Relaxed structures: ZnS

In ZnS, a fraction x of the S atoms was replaced by Se. Every composition used one cell of 8 atoms with 4 of these sites, and the atoms and the lattice relaxed.

ZnS (F-43m), relaxed in RPBE (GPAW):
{"group": "F-43m", "cell": {"a": 5.509}, "sites": [["S", "4d", 0.25, 0.25, 0.75], ["Zn", "4a", 0, 0, 0]]}

ZnS (F-43m), relaxed in rSCAN (GPAW):
{"group": "F-43m", "cell": {"a": 5.374}, "sites": [["S", "4d", 0.25, 0.25, 0.75], ["Zn", "4a", 0, 0, 0]]}

ZnS (F-43m), relaxed in PBEsol (SIESTA):
{"group": "F-43m", "cell": {"a": 5.402}, "sites": [["S", "4d", 0.25, 0.25, 0.75], ["Zn", "4a", 0, 0, 0]]}

Zn4SeS3 (P-43m), relaxed in PBE (VASP):
{"group": "P-43m", "cell": {"a": 5.518}, "sites": [["S", "3d", 0, 0, 0.5], ["Se", "1b", 0.5, 0.5, 0.5], ["Zn", "4e", 0.2437, 0.2437, 0.7563]]}

Zn4SeS3 (P-43m), relaxed in RPBE (GPAW):
{"group": "P-43m", "cell": {"a": 5.582}, "sites": [["S", "3d", 0, 0, 0.5], ["Se", "1b", 0.5, 0.5, 0.5], ["Zn", "4e", 0.2438, 0.2438, 0.7562]]}

Zn4SeS3 (P-43m), relaxed in rSCAN (GPAW):
{"group": "P-43m", "cell": {"a": 5.443}, "sites": [["S", "3d", 0, 0, 0.5], ["Se", "1b", 0.5, 0.5, 0.5], ["Zn", "4e", 0.2436, 0.2436, 0.7564]]}

Zn4SeS3 (P-43m), relaxed in PBEsol (SIESTA):
{"group": "P-43m", "cell": {"a": 5.474}, "sites": [["S", "3d", 0, 0, 0.5], ["Se", "1b", 0.5, 0.5, 0.5], ["Zn", "4e", 0.2433, 0.2433, 0.7567]]}

Zn2SeS (P-4m2), relaxed in RPBE (GPAW):
{"group": "P-4m2", "cell": {"a": 3.998, "c": 5.655}, "sites": [["S", "1d", 0, 0, 0.5], ["Se", "1b", 0.5, 0.5, 0], ["Zn", "2g", 0, 0.5, 0.2625]]}

Zn2SeS (P-4m2), relaxed in rSCAN (GPAW):
{"group": "P-4m2", "cell": {"a": 3.898, "c": 5.511}, "sites": [["S", "1d", 0, 0, 0.5], ["Se", "1b", 0.5, 0.5, 0], ["Zn", "2g", 0, 0.5, 0.263]]}

Zn2SeS (P-4m2), relaxed in PBEsol (SIESTA):
{"group": "P-4m2", "cell": {"a": 3.923, "c": 5.546}, "sites": [["S", "1d", 0, 0, 0.5], ["Se", "1b", 0.5, 0.5, 0], ["Zn", "2g", 0, 0.5, 0.2637]]}

Zn4Se3S (P-43m), relaxed in PBE (VASP):
{"group": "P-43m", "cell": {"a": 5.664}, "sites": [["S", "1a", 0, 0, 0], ["Se", "3c", 0, 0.5, 0.5], ["Zn", "4e", 0.2433, 0.2433, 0.2433]]}

Zn4Se3S (P-43m), relaxed in RPBE (GPAW):
{"group": "P-43m", "cell": {"a": 5.728}, "sites": [["S", "1a", 0, 0, 0], ["Se", "3c", 0, 0.5, 0.5], ["Zn", "4e", 0.2436, 0.2436, 0.2436]]}

Zn4Se3S (P-43m), relaxed in rSCAN (GPAW):
{"group": "P-43m", "cell": {"a": 5.581}, "sites": [["S", "1a", 0, 0, 0], ["Se", "3c", 0, 0.5, 0.5], ["Zn", "4e", 0.2434, 0.2434, 0.2434]]}

Zn4Se3S (P-43m), relaxed in PBEsol (SIESTA):
{"group": "P-43m", "cell": {"a": 5.619}, "sites": [["S", "1a", 0, 0, 0], ["Se", "3c", 0, 0.5, 0.5], ["Zn", "4e", 0.2429, 0.2429, 0.2429]]}

ZnSe (F-43m), relaxed in PBE (VASP):
{"group": "F-43m", "cell": {"a": 5.736}, "sites": [["Se", "4d", 0.25, 0.25, 0.75], ["Zn", "4a", 0, 0, 0]]}

ZnSe (F-43m), relaxed in RPBE (GPAW):
{"group": "F-43m", "cell": {"a": 5.801}, "sites": [["Se", "4d", 0.25, 0.25, 0.75], ["Zn", "4a", 0, 0, 0]]}

ZnSe (F-43m), relaxed in PBEsol (SIESTA):
{"group": "F-43m", "cell": {"a": 5.691}, "sites": [["Se", "4d", 0.25, 0.25, 0.75], ["Zn", "4a", 0, 0, 0]]}
